Pb4ZnS4Se (R3m)

This crystal was built from Cd4ZnS4Se (R3m; itself made from CdS by substitution) by replacing Cd by Pb.

VASP relaxed the cell in r2SCAN, with PBE PAW potentials (S, Zn, Se, Pb_d), a 450 eV cutoff, Gaussian smearing of 0.02 eV. That geometry also served for the hybrid HSE06 (VASP). A copy was also relaxed with PBEsol (VASP).

Computing times, on virtual CPUs of a shared Intel Xeon server
Method | k-points | One run
r2SCAN (VASP) | 6×6×6 | 3.8 min on 6 CPUs
PBEsol (VASP) | 6×6×6 | 4.3 min on 1 CPU
r2SCAN+rVV10 (VASP) | 6×6×6 | 80 min on 1 CPU
TASK (VASP) | 6×6×6 | 9.7 min on 2 CPUs
HSE06 (VASP) | 4×4×4 | 16 min on 16 CPUs
One run is the wall time to compute the 10-atom cell from scratch, at fixed geometry with those k-points, plus any analysis of its bands, orbitals and charges, which differs between methods.

The cell's proportions changed by 30% as it relaxed. A machine-learned potential finds that this structure, once disturbed, distorts and gains at least 102 meV per atom. Spin-orbit coupling is left out of the properties listed below, though the crystal holds Pb. The formation energy's elemental references include the S8 molecule.

The crystal is trigonal (R3m). Its primitive cell in extended XYZ format, in Å:
10
Lattice="4.0525 0 0 -2.0263 -3.5096 0 0 2.3397 -22.3584" pbc="T T T"
S 0 0 -3.237
S 0 -2.34 -7.995
S 0 0 -16.095
S 2.026 1.17 -20.84
Zn 0 0 -13.609
Se 2.026 -1.17 -12.94
Pb 2.026 -1.17 -22.262
Pb 0 -2.34 -4.66
Pb 2.026 -1.17 -9.419
Pb 2.026 1.17 -17.503

Band gap (eV): r2SCAN gives 1.04, HSE06 gives 1.37, PBEsol gives 0.69
Formation energy (eV/atom): r2SCAN gives −0.533, PBEsol gives −0.377
Volume per atom (Å³): r2SCAN gives 31.80, PBEsol gives 30.67
Harmonic-mean electron mass (m_e): r2SCAN gives 0.904, PBEsol gives 0.774
Harmonic-mean hole mass (m_e): r2SCAN gives 0.77, PBEsol gives 0.68

In r2SCAN the gap is indirect; the valence edge is mainly S p. TASK in the program VASP disagrees on the band gap, giving 1.85 eV.

At 0 K, the machine-learned potential SevenNet-0 finds a vibration that is very soft or unstable.